Computed properties of BaAg2SnTe2SSe (P1)

BaAg2SnTe2SSe was built from BaAg2SnS3Se (P1) by replacing 66.7% of the S by Te in an ordered pattern.

Method
The geometry is from PBEsol (VASP, 520 eV cutoff). Single-point runs followed with the hybrid HSE06 (VASP). Values from the machine-learned potential MACE-MPA-0 follow a separate relaxation.

Computing times, on virtual CPUs of a shared Intel Xeon server
Method | k-points | One run
PBEsol (VASP) | 5×5×5 | not given
r2SCAN (VASP) | 5×5×5 | not given
TASK (GPAW) | 5×5×5 | 4.4 min on 8 CPUs
SCAN0 (VASP) | 3×3×3 | not given
HSE06 (VASP) | 3×3×3 | not given
MACE-MPA-0 | n/a | under 1 s on 1 CPU
One run is the wall time to compute the 8-atom cell from scratch, at fixed geometry with those k-points, plus any analysis of its bands, orbitals and charges, which differs between methods.

Spin-orbit coupling is left out of the properties listed below, though the crystal holds Te. The formation energy's elemental references include the S8 molecule.

Structure
data_BaAg2SnTe2SSe
_symmetry_space_group_name_H-M 'P1'
_symmetry_Int_Tables_number 1
_cell_length_a 6.498
_cell_length_b 6.597
_cell_length_c 6.933
_cell_angle_alpha 110.08
_cell_angle_beta 115.23
_cell_angle_gamma 100.55
loop_
_atom_site_label
_atom_site_fract_x
_atom_site_fract_y
_atom_site_fract_z
Te1 0.645 0.146 0.0748
Te2 0.0559 0.5646 0.9086
S1 0.7357 0.8215 0.5455
Se1 0.2828 0.177 0.4577
Ag1 0.0432 0.038 0.997
Ag2 0.4336 0.4564 0.1301
Sn1 0.6866 0.1596 0.4937
Ba1 0.1783 0.6798 0.4978

Properties
Band gap (eV): PBEsol gives 0.30, HSE06 gives 1.03
Formation energy (eV/atom): PBEsol gives −0.614, MACE-MPA-0 gives −0.653
Volume per atom (Å³): PBEsol gives 29.09, MACE-MPA-0 gives 31.29
Bulk modulus (GPa): MACE-MPA-0 gives 22
Harmonic-mean electron mass (m_e): PBEsol gives 0.417
Harmonic-mean hole mass (m_e): PBEsol gives 0.43

In PBEsol the gap is direct.

Stability
At 0 K, MACE-MPA-0 finds no imaginary vibration in a supercell of 64 atoms.